Tetragonal BaSrCa2Nb4O12 from first principles

This crystal was derived from BaCaTi2O6 (P4mm; itself made from BaTiO3 by substitution) by replacing Ti by Nb, then replacing 50% of the Ba by Sr in an ordered pattern.

Quantum ESPRESSO relaxed the cell in PBE, with GBRV 1.5 ultrasoft PBE pseudopotentials, cutoffs of 40 Ry for the orbitals and 320 Ry for the density, and Gaussian smearing of 0.1 eV. A copy was also relaxed with the machine-learned potential SevenNet-l3i5.

Computing times, on virtual CPUs of a shared server
Method | k-points | One run
PBE (Quantum ESPRESSO) | 5×5×5 | 2.5 min on 8 CPUs
r2SCAN (VASP) | 5×5×5 | not given
SevenNet-l3i5 | n/a | 1.2 s on 1 CPU
One run is the wall time to compute the 20-atom cell from scratch, at fixed geometry with those k-points, plus any analysis of its bands, orbitals and charges, which differs between methods.

A machine-learned potential finds that this structure, once disturbed, distorts and gains at least 22 meV per atom. The density of states is a broadened average over interpolated bands, and can be 20% or more from the value at the Fermi level itself.

The crystal is tetragonal, I4mm (No. 107), with a = 8.150 Å, c = 8.124 Å. Its sites are O 8d (0, 0.253, 0.029), 8d (0, 0.252, 0.524), 8c (0.248, 0.248, 0.281); Ca 4b (0, 1/2, 0.347); Nb 8c (0.250, 0.250, 0.032); Sr 2a (0, 0, 0.283); Ba 2a (0, 0, 0.780).

Property | PBE | SevenNet-l3i5
Formation energy (eV/atom) | −2.789 | −2.711
Volume per atom (Å³) | 13.49 | 13.77
Density of states within 0.4 eV of E_F (states/eV per atom) | 0.26 | n/a

It has no band gap in PBE, and the states at the Fermi level are mainly Nb d.

At 0 K, SevenNet-l3i5 finds it unstable, with imaginary vibration at the zone centre (down to 114i cm⁻¹).